Relaxed structures: InGaO3

A uniaxial stress strained InGaO3 along [11-20]. Positive strain is tensile. The atoms and the rest of the lattice relaxed, so that the only stress is the imposed one.

InGaO3 (R-3), -1.5% uniaxial strain along [11-20], relaxed in PBE (VASP):
{"group": "P-1", "cell": {"a": 5.225, "b": 5.312, "c": 5.66, "alpha": 62.31, "beta": 62.84, "gamma": 60.55}, "sites": [["Ga", "2i", 0.1475, 0.1514, 0.5517], ["In", "2i", 0.3616, 0.3595, 0.9149], ["O", "2i", 0.0426, 0.7782, 0.7351], ["O", "2i", 0.2212, 0.5551, 0.2655], ["O", "2i", 0.4444, 0.0411, 0.7361]]}

InGaO3 (R-3), -3% uniaxial strain along [11-20], relaxed in PBE (VASP):
{"group": "P-1", "cell": {"a": 5.146, "b": 5.322, "c": 5.654, "alpha": 62.47, "beta": 63.59, "gamma": 61.11}, "sites": [["Ga", "2i", 0.1457, 0.1539, 0.5509], ["In", "2i", 0.3611, 0.357, 0.9157], ["O", "2i", 0.0438, 0.7782, 0.7351], ["O", "2i", 0.2205, 0.5549, 0.2665], ["O", "2i", 0.4445, 0.0406, 0.7369]]}

InGaO3 (R-3), -4.5% uniaxial strain along [11-20], relaxed in PBE (VASP):
{"group": "P-1", "cell": {"a": 5.067, "b": 5.335, "c": 5.652, "alpha": 62.59, "beta": 64.34, "gamma": 61.71}, "sites": [["Ga", "2i", 0.1438, 0.1566, 0.5501], ["In", "2i", 0.3606, 0.3543, 0.9165], ["O", "2i", 0.0453, 0.778, 0.735], ["O", "2i", 0.2196, 0.5549, 0.2675], ["O", "2i", 0.4447, 0.0402, 0.7376]]}

InGaO3 (R-3), -4.5% uniaxial strain along [11-20], other dimensions held, relaxed in PBE (VASP):
{"group": "P-1", "cell": {"a": 5.066, "b": 5.246, "c": 5.614, "alpha": 62.82, "beta": 63.18, "gamma": 61.13}, "sites": [["Ga", "2i", 0.1498, 0.1536, 0.5494], ["In", "2i", 0.3671, 0.357, 0.9152], ["O", "2i", 0.0392, 0.4445, 0.7351], ["O", "2i", 0.2207, 0.9611, 0.2626], ["O", "2i", 0.4416, 0.7786, 0.7346]]}
